Relaxed structures: W2TiS2Se4

A uniaxial stress strained W2TiS2Se4 along [11-20]. Positive strain is tensile. Indices refer to the conventional cell of the ordered crystal (P3m1). The atoms and the rest of the lattice relaxed, so that the only stress is the imposed one.

W2TiS2Se4 (P3m1), -1.2% uniaxial strain along [11-20], relaxed in r2SCAN+D3(BJ) (VASP):
{"group": "Cm", "cell": {"a": 5.748, "b": 3.269, "c": 19.543, "beta": 90.02}, "sites": [["S", "2a", 0.1671, 0.5, 0.9236], ["S", "2a", 0.1672, 0.5, 0.0776], ["Se", "2a", 0.1677, 0.5, 0.5684], ["Se", "2a", 0.1678, 0.5, 0.739], ["Se", "2a", 0.4989, 0.5, 0.2357], ["Se", "2a", 0.4991, 0.5, 0.4062], ["Ti", "2a", 0.4988, 0.5, 0.0004], ["W", "2a", 0.0001, 0, 0.6536], ["W", "2a", 0.1666, 0.5, 0.3211]]}

W2TiS2Se4 (P3m1), -1.2% uniaxial strain along [11-20], relaxed in rev-vdW-DF2 (VASP):
{"group": "Cm", "cell": {"a": 5.747, "b": 3.269, "c": 19.538, "beta": 90.01}, "sites": [["S", "2a", 0.1677, 0.5, 0.9216], ["S", "2a", 0.1679, 0.5, 0.0767], ["Se", "2a", 0.1675, 0.5, 0.2596], ["Se", "2a", 0.1676, 0.5, 0.4325], ["Se", "2a", 0.4985, 0.5, 0.593], ["Se", "2a", 0.4986, 0.5, 0.7659], ["Ti", "2a", 0.4993, 0.5, 0.9995], ["W", "2a", 0.1663, 0.5, 0.6793], ["W", "2a", 0.4999, 0.5, 0.3461]]}

W2TiS2Se4 (P3m1), -2.4% uniaxial strain along [11-20], relaxed in r2SCAN+D3(BJ) (VASP):
{"group": "Cm", "cell": {"a": 5.763, "b": 3.23, "c": 19.577, "beta": 90.01}, "sites": [["S", "2a", 0.1678, 0.5, 0.0775], ["S", "2a", 0.1679, 0.5, 0.9235], ["Se", "2a", 0.1682, 0.5, 0.5684], ["Se", "2a", 0.1683, 0.5, 0.7393], ["Se", "2a", 0.4984, 0.5, 0.2356], ["Se", "2a", 0.4985, 0.5, 0.4064], ["Ti", "2a", 0.4977, 0.5, 0.0003], ["W", "2a", 0.167, 0.5, 0.3211], ["W", "2a", 0.4997, 0.5, 0.6538]]}

W2TiS2Se4 (P3m1), -2.4% uniaxial strain along [11-20], relaxed in rev-vdW-DF2 (VASP):
{"group": "Cm", "cell": {"a": 5.761, "b": 3.23, "c": 19.582, "beta": 90.02}, "sites": [["S", "2a", 0.1686, 0.5, 0.9217], ["S", "2a", 0.1691, 0.5, 0.0769], ["Se", "2a", 0.1681, 0.5, 0.2593], ["Se", "2a", 0.1683, 0.5, 0.4326], ["Se", "2a", 0.4973, 0.5, 0.5928], ["Se", "2a", 0.4975, 0.5, 0.7661], ["Ti", "2a", 0.4985, 0.5, 0.9996], ["W", "2a", 0.1661, 0.5, 0.6794], ["W", "2a", 0.4996, 0.5, 0.346]]}

W2TiS2Se4 (P3m1), -3.6% uniaxial strain along [11-20], relaxed in r2SCAN+D3(BJ) (VASP):
{"group": "Cm", "cell": {"a": 5.78, "b": 3.19, "c": 19.612, "beta": 90.04}, "sites": [["S", "2a", 0.1707, 0.5, 0.9225], ["S", "2a", 0.1713, 0.5, 0.0766], ["Se", "2a", 0.1684, 0.5, 0.2604], ["Se", "2a", 0.1689, 0.5, 0.4316], ["Se", "2a", 0.4951, 0.5, 0.5936], ["Se", "2a", 0.4955, 0.5, 0.7647], ["Ti", "2a", 0.4994, 0.5, 0.9997], ["W", "2a", 0.1647, 0.5, 0.6791], ["W", "2a", 0.4993, 0.5, 0.346]]}

W2TiS2Se4 (P3m1), -3.6% uniaxial strain along [11-20], relaxed in rev-vdW-DF2 (VASP):
{"group": "Cm", "cell": {"a": 5.773, "b": 3.19, "c": 19.631, "beta": 90.01}, "sites": [["S", "2a", 0.1701, 0.5, 0.9218], ["S", "2a", 0.1706, 0.5, 0.077], ["Se", "2a", 0.1694, 0.5, 0.2591], ["Se", "2a", 0.1694, 0.5, 0.4325], ["Se", "2a", 0.4953, 0.5, 0.5928], ["Se", "2a", 0.4954, 0.5, 0.7663], ["Ti", "2a", 0.4983, 0.5, 0.9996], ["W", "2a", 0.165, 0.5, 0.6794], ["W", "2a", 0.4998, 0.5, 0.3458]]}

W2TiS2Se4 (P3m1), -3.6% uniaxial strain along [11-20], other dimensions held, relaxed in r2SCAN+D3(BJ) (VASP):
{"group": "Cm", "cell": {"a": 5.732, "b": 3.19, "c": 19.517, "beta": 90.0}, "sites": [["S", "2a", 0.1685, 0.5, 0.0777], ["S", "2a", 0.1685, 0.5, 0.9226], ["Se", "2a", 0.1699, 0.5, 0.5681], ["Se", "2a", 0.1699, 0.5, 0.7405], ["Se", "2a", 0.4964, 0.5, 0.2346], ["Se", "2a", 0.4964, 0.5, 0.4071], ["Ti", "2a", 0.4975, 0.5, 0], ["W", "2a", 0.0009, 0, 0.6542], ["W", "2a", 0.1653, 0.5, 0.3209]]}

W2TiS2Se4 (P3m1), -3.6% uniaxial strain along [11-20], other dimensions held, relaxed in rev-vdW-DF2 (VASP):
{"group": "Cm", "cell": {"a": 5.731, "b": 3.19, "c": 19.496, "beta": 90.0}, "sites": [["S", "2a", 0.1685, 0.5, 0.0786], ["S", "2a", 0.1688, 0.5, 0.9222], ["Se", "2a", 0.17, 0.5, 0.567], ["Se", "2a", 0.17, 0.5, 0.742], ["Se", "2a", 0.4963, 0.5, 0.2329], ["Se", "2a", 0.4963, 0.5, 0.4079], ["Ti", "2a", 0.4972, 0.5, 0.0001], ["W", "2a", 0.0008, 0, 0.6545], ["W", "2a", 0.1655, 0.5, 0.3205]]}
